Relaxed structures: GaAlPSb

In GaAlPSb, one Sb atom in 8 (next to 1 Al and 3 Ga) was replaced by Ge, Sn or Te. All runs used one cell of 32 atoms, in which the atoms and the lattice relaxed.

GaAlPSb (R3m), relaxed in PBEsol (VASP):
{"group": "R3m", "cell": {"a": 4.098, "c": 40.328}, "sites": [["Al", "3a", 0, 0, 0.0077], ["Al", "3a", 0, 0, 0.4926], ["Ga", "3a", 0, 0, 0.2503], ["Ga", "3a", 0, 0, 0.7502], ["P", "3a", 0, 0, 0.0663], ["P", "3a", 0, 0, 0.8091], ["Sb", "3a", 0, 0, 0.3151], ["Sb", "3a", 0, 0, 0.5587]]}

Ge substituting for Sb (next to 1 Al and 3 Ga) in GaAlPSb (R3m), 1 in 8, relaxed in PBEsol (VASP):
{"group": "R3m", "cell": {"a": 8.114, "c": 40.427}, "sites": [["Al", "3a", 0, 0, 0.5044], ["Al", "3a", 0, 0, 0.9924], ["Al", "9b", 0.0014, 0.5007, 0.9918], ["Al", "9b", 0.0014, 0.5007, 0.507], ["Ga", "3a", 0, 0, 0.2491], ["Ga", "3a", 0, 0, 0.7504], ["Ga", "9b", 0, 0.5, 0.2491], ["Ga", "9b", 0.1788, 0.3576, 0.0844], ["Ge", "3a", 0, 0, 0.4429], ["P", "3a", 0, 0, 0.1906], ["P", "3a", 0, 0, 0.9339], ["P", "9b", 0.0014, 0.5007, 0.1905], ["P", "9b", 0.1667, 0.3334, 0.2668], ["Sb", "3a", 0, 0, 0.6856], ["Sb", "9b", 0.1671, 0.3341, 0.0196], ["Sb", "9b", 0.1695, 0.339, 0.7744]]}

Sn substituting for Sb (next to 1 Al and 3 Ga) in GaAlPSb (R3m), 1 in 8, relaxed in PBEsol (VASP):
{"group": "R3m", "cell": {"a": 8.153, "c": 40.663}, "sites": [["Al", "3a", 0, 0, 0.0079], ["Al", "3a", 0, 0, 0.4916], ["Al", "9b", 0.0003, 0.5001, 0.0074], ["Al", "9b", 0.1673, 0.3346, 0.8252], ["Ga", "3a", 0, 0, 0.2504], ["Ga", "3a", 0, 0, 0.7497], ["Ga", "9b", 0.1672, 0.3344, 0.0829], ["Ga", "9b", 0.1709, 0.3417, 0.5821], ["P", "3a", 0, 0, 0.4339], ["P", "3a", 0, 0, 0.6911], ["P", "9b", 0.1669, 0.3339, 0.7671], ["P", "9b", 0.167, 0.3341, 0.0247], ["Sb", "3a", 0, 0, 0.1857], ["Sb", "9b", 0.0007, 0.5004, 0.1848], ["Sb", "9b", 0.1689, 0.3379, 0.2745], ["Sn", "3a", 0, 0, 0.9433]]}

Te substituting for Sb (next to 1 Al and 3 Ga) in GaAlPSb (R3m), 1 in 8, relaxed in PBEsol (VASP):
{"group": "R3m", "cell": {"a": 8.214, "c": 40.162}, "sites": [["Al", "3a", 0, 0, 0.5083], ["Al", "3a", 0, 0, 0.9897], ["Al", "9b", 0.0006, 0.5003, 0.5086], ["Al", "9b", 0.0008, 0.5004, 0.991], ["Ga", "3a", 0, 0, 0.2497], ["Ga", "3a", 0, 0, 0.7514], ["Ga", "9b", 0.167, 0.334, 0.583], ["Ga", "9b", 0.1732, 0.3464, 0.0843], ["P", "3a", 0, 0, 0.3091], ["P", "3a", 0, 0, 0.567], ["P", "9b", 0, 0.5, 0.5671], ["P", "9b", 0.1667, 0.3333, 0.6426], ["Sb", "3a", 0, 0, 0.8161], ["Sb", "9b", 0.0014, 0.5007, 0.8159], ["Sb", "9b", 0.1693, 0.3386, 0.3909], ["Te", "3a", 0, 0, 0.0584]]}
